Relaxed structures: Sb4Se3Te3

Films of Sb4Se3Te3 with (110) faces were cut to different thicknesses. Each has the bulk's composition, and bare surfaces. Indices refer to the conventional cell of the ordered crystal (P-1). The in-plane lattice was held at the bulk's, and all atoms relaxed.

The (110) surface of Sb4Se3Te3 (P-1), 7.0 Å film, relaxed in PBEsol (Quantum ESPRESSO):
20
Lattice="9.9644 -0.0069 0 -0.0448 8.2929 0 0 0 19.5055" pbc="T T F"
Te 6.553 6.211 6.32
Se 6.649 2.015 6.52
Sb 8.313 0.065 7.143
Sb 8.261 4.033 7.105
Te 0.778 6.198 7.962
Se 0.721 2.096 8.2
Sb 2.847 0.089 8.979
Sb 2.872 4.094 9.037
Te 4.83 6.269 9.638
Se 7.771 -0.005 9.717
Se 4.708 2.083 9.789
Te 7.604 4.103 9.867
Sb 9.632 1.989 10.527
Sb 9.562 6.277 10.469
Se 1.748 8.282 11.305
Te 1.692 4.181 11.543
Sb 4.166 2.013 12.362
Sb 4.173 6.339 12.4
Se 5.83 0.063 12.985
Te 5.881 4.16 13.186

The (110) surface of Sb4Se3Te3 (P-1), 10.5 Å film, relaxed in PBEsol (Quantum ESPRESSO) (doubtful: the cells may differ in a second way, such as a distortion that only some of them made, so their differences needn't come from the stated change):
30
Lattice="9.9644 -0.0069 0 -0.0448 8.2929 0 0 0 22.9967" pbc="T T F"
Te 7.955 6.232 5.559
Se 8.141 2.006 5.689
Sb 9.51 0.031 6.739
Sb 9.473 4.075 6.667
Te 1.746 6.196 7.823
Se 1.647 2.094 8.082
Sb 3.461 4.091 9.126
Te 7.989 4.118 9.116
Se 8.169 8.286 9.079
Sb 3.351 0.079 9.222
Sb 9.786 2.016 10.183
Sb 9.732 6.263 10.199
Te 5.134 6.275 10.322
Se 4.941 2.051 10.433
Se 1.684 0.008 11.498
Te 1.662 4.155 11.498
Se 8.346 6.251 12.564
Te 8.154 2.028 12.675
Sb 3.555 2.039 12.798
Sb 3.501 6.286 12.814
Sb -0.028 8.231 13.775
Se 5.119 0.017 13.917
Te 5.298 4.185 13.881
Sb 9.826 4.211 13.87
Se 1.676 6.215 14.915
Te 1.577 2.114 15.174
Sb 3.815 4.227 16.33
Sb 3.777 8.272 16.258
Se 5.146 6.296 17.307
Te 5.333 2.07 17.438

The (110) surface of Sb4Se3Te3 (P-1), 14.0 Å film, relaxed in PBEsol (Quantum ESPRESSO):
40
Lattice="9.9644 -0.0069 0 -0.0448 8.2929 0 0 0 26.488" pbc="T T F"
Te 6.521 6.213 6.517
Se 6.664 2.017 6.657
Sb 8.298 4.037 7.228
Sb 8.289 0.064 7.301
Te 0.793 6.212 7.823
Se 0.79 2.107 7.961
Sb 2.682 4.09 8.742
Sb 2.798 0.093 8.851
Se 4.703 2.059 9.647
Te 4.777 6.274 9.606
Se 7.746 -0.001 9.913
Te 7.576 4.103 9.997
Sb 9.614 2.009 10.497
Sb 9.541 6.262 10.549
Se 1.77 0.022 11.278
Te 1.706 4.151 11.419
Sb 3.986 2.023 12.167
Sb 3.876 6.336 12.301
Te 5.728 4.21 13.137
Se 5.609 0.022 13.161
Se 8.532 6.211 13.327
Te 8.412 2.023 13.35
Sb 0.255 8.197 14.187
Sb 0.19 4.217 14.321
Te 2.47 2.089 15.068
Se 2.406 6.219 15.21
Sb 4.555 8.264 15.939
Sb 4.526 4.224 15.991
Te 6.564 2.13 16.491
Se 6.395 6.234 16.575
Se 9.438 4.174 16.841
Te 9.318 8.252 16.882
Sb 1.378 6.147 17.637
Sb 1.494 2.15 17.746
Se 3.386 4.133 18.527
Te 3.383 0.029 18.665
Sb 5.852 6.169 19.187
Sb 5.842 2.196 19.26
Se 7.477 4.216 19.831
Te 7.62 0.02 19.971
